Relaxed structures: SbO2

Films of SbO2 with (001) faces were cut to different thicknesses. Each has the bulk's composition, and bare surfaces. The in-plane lattice was held at the bulk's, and all atoms relaxed.

The (001) surface of SbO2 (C2/c), 9.2 Å film, relaxed in PBEsol:
21
Lattice="6.5065 -0.0002 0 -1.8226 4.5164 0 0 0 21.1845" pbc="T T F"
O 5.224 1.604 6.288
O 0.72 3.454 6.47
Sb 3.981 0.217 6.872
Sb 0.295 1.823 7.614
O 3.582 3.645 7.557
O 3.199 1.016 8.436
O -0.897 2.707 9.027
Sb 3.607 2.756 9.325
O 1.627 2.858 9.408
O 3.974 4.498 10.166
Sb 0.308 3.829 10.592
O 3.712 1.767 11.019
O 0.033 2.215 11.776
Sb 5.185 0.767 11.859
O 1.955 3.858 12.158
O -1.643 4.314 12.748
O 4.587 1.425 13.628
Sb 1.711 2.394 13.57
Sb 4.856 3.196 14.312
O 0.273 3.273 14.715
O 2.999 3.332 14.896

The (001) surface of SbO2 (C2/c), 11.8 Å film, relaxed in PBEsol:
27
Lattice="6.5065 -0.0002 0 -1.8226 4.5164 0 0 0 23.7991" pbc="T T F"
O 5.209 1.647 6.277
O 0.717 3.491 6.458
Sb 3.972 0.257 6.87
Sb 0.286 1.857 7.597
O 3.585 3.707 7.563
O 3.178 1.068 8.422
O -0.904 2.74 9.015
Sb 3.602 2.802 9.326
O 1.616 2.913 9.378
O 5.793 0.012 10.185
Sb 0.296 3.874 10.559
O 3.708 1.779 11.003
O 0.077 2.188 11.716
Sb 5.166 0.772 11.9
O 1.927 3.873 12.084
O -1.705 4.282 12.796
Sb 1.708 2.187 13.24
O 4.54 1.532 13.614
O 0.387 3.147 14.421
Sb 4.908 3.258 14.473
O 2.907 3.321 14.784
O 0.648 0.476 15.377
O 4.924 2.354 16.236
Sb 1.717 4.204 16.202
Sb -0.146 1.287 16.929
O 1.286 2.57 17.341
O 3.301 4.413 17.522
